Computed properties of Sc4GaAlAs6 (P3m1)

This crystal was modelled from In4GaAlN6 (P3m1; itself made from InN by substitution) by replacing N by As, then replacing In by Sc.

Method
We optimised the atoms and lattice with plane-wave PBEsol in GPAW, keeping the symmetry. We then ran the hybrid HSE03 (our DFT code) on the result. For comparison we relaxed it with the machine-learned potential MACE-MPA-0.

Computing times, on virtual CPUs of a shared Intel Xeon (Granite Rapids) server
Method | k-points | One run
PBEsol (GPAW) | 9×9×2 | not given
r2SCAN (our DFT code) | 9×9×2 | 1.9 min on 2 CPUs
HSE03 (our DFT code) | 5×5×1 | 4.7 min on 2 CPUs
MACE-MPA-0 | n/a | under 1 s on 1 CPU
One run is the wall time to compute the 12-atom cell from scratch, at fixed geometry with those k-points, plus any analysis of its bands, orbitals and charges, which differs between methods.

Properties
Property | Method and value
Band gap (eV) | PBEsol gives 0.86, HSE03 gives 1.41
Formation energy (eV/atom) | PBEsol gives −0.648, MACE-MPA-0 gives −0.705
Volume per atom (Å³) | PBEsol gives 26.06, MACE-MPA-0 gives 27.32
Bulk modulus (GPa) | MACE-MPA-0 gives 60

In PBEsol the gap is direct; the valence edge is mainly As p; the conduction edge is mainly Ga s and As s. r2SCAN in our DFT code disagrees on the formation energy, giving −0.896 eV/atom.

Stability
At 0 K, MACE-MPA-0 finds no imaginary vibration in a supercell of 48 atoms.

Structure
The crystal is trigonal (P3m1). Its primitive cell in POSCAR format:
Sc4GaAlAs6
1.0
4.2143 0 0
-2.1072 3.6497 0
0 0 20.3317
As Al Ga Sc
6 1 1 4
Direct
0 0 0.2951
0.6667 0.3333 0.126
0 0 0.6291
0.6667 0.3333 0.4676
0 0 0.9561
0.6667 0.3333 0.7854
0.6667 0.3333 0.6644
0 0 0.5062
0 0 0.1672
0.6667 0.3333 0.9981
0.6667 0.3333 0.3369
0 0 0.8277

Sc has 4 As at 2.57 to 2.66 Å; Al has 4 As at 2.46 to 2.54 Å; Ga has 4 As at 2.50 to 2.56 Å.